Relaxed structures: SrBi2O6

Biaxial strain was applied to SrBi2O6 in the (10-10) plane. Positive strain is tensile. The atoms and the rest of the lattice relaxed, so that the only stress is the imposed one.

SrBi2O6 (P-31m), relaxed in SCAN+rVV10 (VASP):
{"group": "P-31m", "cell": {"a": 5.573, "c": 5.317}, "sites": [["Bi", "2d", "1/3", "2/3", 0.5], ["O", "6k", 0, 0.3703, 0.2801], ["Sr", "1a", 0, 0, 0]]}

SrBi2O6 (P-31m), +1.5% biaxial strain in the (10-10) plane, relaxed in HSE06 (our DFT code):
{"group": "C2/m", "cell": {"a": 5.624, "b": 9.49, "c": 5.473, "beta": 90.0}, "sites": [["Bi", "4h", 0, 0.3319, 0.5], ["O", "4i", 0.128, 0.5, 0.2892], ["O", "8j", 0.187, 0.185, 0.2895], ["Sr", "2a", 0, 0, 0]]}

SrBi2O6 (P-31m), +1.5% biaxial strain in the (10-10) plane, relaxed in PBEsol (our DFT code):
{"group": "C2/m", "cell": {"a": 5.655, "b": 9.537, "c": 5.422, "beta": 90.0}, "sites": [["Bi", "4h", 0, 0.3319, 0.5], ["O", "4i", 0.1301, 0.5, 0.7172], ["O", "8j", 0.1866, 0.1842, 0.7171], ["Sr", "2a", 0, 0, 0]]}

SrBi2O6 (P-31m), +1.5% biaxial strain in the (10-10) plane, relaxed in r2SCAN (our DFT code):
{"group": "C2/m", "cell": {"a": 5.655, "b": 9.538, "c": 5.447, "beta": 90.0}, "sites": [["Bi", "4h", 0, 0.3319, 0.5], ["O", "4i", 0.1292, 0.5, 0.2855], ["O", "8j", 0.187, 0.1846, 0.2856], ["Sr", "2a", 0, 0, 0]]}

SrBi2O6 (P-31m), +1.5% biaxial strain in the (10-10) plane, relaxed in SCAN+rVV10 (VASP):
{"group": "C2/m", "cell": {"a": 5.656, "b": 9.533, "c": 5.396, "beta": 90.0}, "sites": [["Bi", "4h", 0, 0.3317, 0.5], ["O", "4i", 0.1299, 0.5, 0.717], ["O", "8j", 0.187, 0.1844, 0.7173], ["Sr", "2a", 0, 0, 0]]}

SrBi2O6 (P-31m), +1.5% biaxial strain in the (10-10) plane, relaxed in r2SCAN+SOC (our DFT code):
{"group": "C2/m", "cell": {"a": 5.653, "b": 9.533, "c": 5.45, "beta": 90.0}, "sites": [["Bi", "4h", 0, 0.3319, 0.5], ["O", "4i", 0.129, 0.5, 0.2854], ["O", "8j", 0.187, 0.1847, 0.2855], ["Sr", "2a", 0, 0, 0]]}

SrBi2O6 (P-31m), +3% biaxial strain in the (10-10) plane, relaxed in HSE06 (our DFT code):
{"group": "C2/m", "cell": {"a": 5.707, "b": 9.39, "c": 5.554, "beta": 90.0}, "sites": [["Bi", "4h", 0, 0.3305, 0.5], ["O", "4i", 0.1265, 0.5, 0.2914], ["O", "8j", 0.1882, 0.1843, 0.2922], ["Sr", "2a", 0, 0, 0]]}

SrBi2O6 (P-31m), +3% biaxial strain in the (10-10) plane, relaxed in PBEsol (our DFT code):
{"group": "C2/m", "cell": {"a": 5.739, "b": 9.43, "c": 5.502, "beta": 90.0}, "sites": [["Bi", "4h", 0, 0.3305, 0.5], ["O", "4i", 0.1291, 0.5, 0.2852], ["O", "8j", 0.188, 0.1834, 0.2856], ["Sr", "2a", 0, 0, 0]]}

SrBi2O6 (P-31m), +3% biaxial strain in the (10-10) plane, relaxed in r2SCAN (our DFT code):
{"group": "C2/m", "cell": {"a": 5.739, "b": 9.434, "c": 5.527, "beta": 90.0}, "sites": [["Bi", "4h", 0, 0.3305, 0.5], ["O", "4i", 0.1281, 0.5, 0.2879], ["O", "8j", 0.1883, 0.1839, 0.2883], ["Sr", "2a", 0, 0, 0]]}

SrBi2O6 (P-31m), +3% biaxial strain in the (10-10) plane, relaxed in SCAN+rVV10 (VASP):
{"group": "C2/m", "cell": {"a": 5.74, "b": 9.433, "c": 5.476, "beta": 90.0}, "sites": [["Bi", "4h", 0, 0.3305, 0.5], ["O", "4i", 0.1291, 0.5, 0.2852], ["O", "8j", 0.1883, 0.1837, 0.2856], ["Sr", "2a", 0, 0, 0]]}

SrBi2O6 (P-31m), +3% biaxial strain in the (10-10) plane, relaxed in r2SCAN+SOC (our DFT code):
{"group": "C2/m", "cell": {"a": 5.736, "b": 9.428, "c": 5.53, "beta": 90.0}, "sites": [["Bi", "4h", 0, 0.3305, 0.5], ["O", "4i", 0.128, 0.5, 0.7123], ["O", "8j", 0.1883, 0.1839, 0.7118], ["Sr", "2a", 0, 0, 0]]}

SrBi2O6 (P-31m), +4.5% biaxial strain in the (10-10) plane, relaxed in HSE06 (our DFT code):
{"group": "C2/m", "cell": {"a": 5.79, "b": 9.296, "c": 5.635, "beta": 90.0}, "sites": [["Bi", "4h", 0, 0.3291, 0.5], ["O", "4i", 0.1244, 0.5, 0.2935], ["O", "8j", 0.189, 0.1837, 0.295], ["Sr", "2a", 0, 0, 0]]}

SrBi2O6 (P-31m), +4.5% biaxial strain in the (10-10) plane, relaxed in PBEsol (our DFT code):
{"group": "C2/m", "cell": {"a": 5.822, "b": 9.331, "c": 5.582, "beta": 90.0}, "sites": [["Bi", "4h", 0, 0.329, 0.5], ["O", "4i", 0.1274, 0.5, 0.2873], ["O", "8j", 0.1891, 0.1826, 0.2884], ["Sr", "2a", 0, 0, 0]]}

SrBi2O6 (P-31m), +4.5% biaxial strain in the (10-10) plane, relaxed in r2SCAN (our DFT code):
{"group": "C2/m", "cell": {"a": 5.822, "b": 9.335, "c": 5.608, "beta": 90.0}, "sites": [["Bi", "4h", 0, 0.329, 0.5], ["O", "4i", 0.1264, 0.5, 0.29], ["O", "8j", 0.1893, 0.1831, 0.291], ["Sr", "2a", 0, 0, 0]]}

SrBi2O6 (P-31m), +4.5% biaxial strain in the (10-10) plane, relaxed in SCAN+rVV10 (VASP):
{"group": "C2/m", "cell": {"a": 5.823, "b": 9.321, "c": 5.556, "beta": 90.0}, "sites": [["Bi", "4h", 0, 0.3288, 0.5], ["O", "4i", 0.1277, 0.5, 0.2874], ["O", "8j", 0.1896, 0.1827, 0.2882], ["Sr", "2a", 0, 0, 0]]}

SrBi2O6 (P-31m), +4.5% biaxial strain in the (10-10) plane, relaxed in r2SCAN+SOC (our DFT code):
{"group": "C2/m", "cell": {"a": 5.82, "b": 9.329, "c": 5.611, "beta": 90.0}, "sites": [["Bi", "4h", 0, 0.329, 0.5], ["O", "4i", 0.1263, 0.5, 0.2899], ["O", "8j", 0.1893, 0.1831, 0.2909], ["Sr", "2a", 0, 0, 0]]}

SrBi2O6 (P-31m), +4.5% biaxial strain in the (10-10) plane, relaxed in vdW-DF-cx (SIESTA):
{"group": "C2/m", "cell": {"a": 5.942, "b": 9.502, "c": 5.582, "beta": 90.0}, "sites": [["Bi", "4h", 0, 0.3288, 0.5], ["O", "4i", 0.1287, 0.5, 0.2811], ["O", "8j", 0.1905, 0.1833, 0.2806], ["Sr", "2a", 0, 0, 0]]}

SrBi2O6 (P-31m), +4.5% biaxial strain in the (10-10) plane, other dimensions held, relaxed in HSE06 (our DFT code):
{"group": "C2/m", "cell": {"a": 5.79, "b": 9.597, "c": 5.635, "beta": 90.0}, "sites": [["Bi", "4h", 0, 0.331, 0.5], ["O", "4i", 0.1232, 0.5, 0.2952], ["O", "8j", 0.1882, 0.1859, 0.2963], ["Sr", "2a", 0, 0, 0]]}

SrBi2O6 (P-31m), +4.5% biaxial strain in the (10-10) plane, other dimensions held, relaxed in PBEsol (our DFT code):
{"group": "C2/m", "cell": {"a": 5.822, "b": 9.65, "c": 5.582, "beta": 90.0}, "sites": [["Bi", "4h", 0, 0.331, 0.5], ["O", "4i", 0.126, 0.5, 0.2891], ["O", "8j", 0.1877, 0.1847, 0.29], ["Sr", "2a", 0, 0, 0]]}

SrBi2O6 (P-31m), +4.5% biaxial strain in the (10-10) plane, other dimensions held, relaxed in r2SCAN (our DFT code):
{"group": "C2/m", "cell": {"a": 5.822, "b": 9.65, "c": 5.608, "beta": 90.0}, "sites": [["Bi", "4h", 0, 0.331, 0.5], ["O", "4i", 0.125, 0.5, 0.2917], ["O", "8j", 0.188, 0.1852, 0.2925], ["Sr", "2a", 0, 0, 0]]}

SrBi2O6 (P-31m), +4.5% biaxial strain in the (10-10) plane, other dimensions held, relaxed in SCAN+rVV10 (VASP):
{"group": "C2/m", "cell": {"a": 5.823, "b": 9.652, "c": 5.556, "beta": 90.0}, "sites": [["Bi", "4h", 0, 0.3309, 0.5], ["O", "4i", 0.1261, 0.5, 0.2892], ["O", "8j", 0.1879, 0.1848, 0.2899], ["Sr", "2a", 0, 0, 0]]}

SrBi2O6 (P-31m), +4.5% biaxial strain in the (10-10) plane, other dimensions held, relaxed in r2SCAN+SOC (our DFT code):
{"group": "C2/m", "cell": {"a": 5.82, "b": 9.646, "c": 5.611, "beta": 90.0}, "sites": [["Bi", "4h", 0, 0.331, 0.5], ["O", "4i", 0.1249, 0.5, 0.2915], ["O", "8j", 0.188, 0.1853, 0.2924], ["Sr", "2a", 0, 0, 0]]}
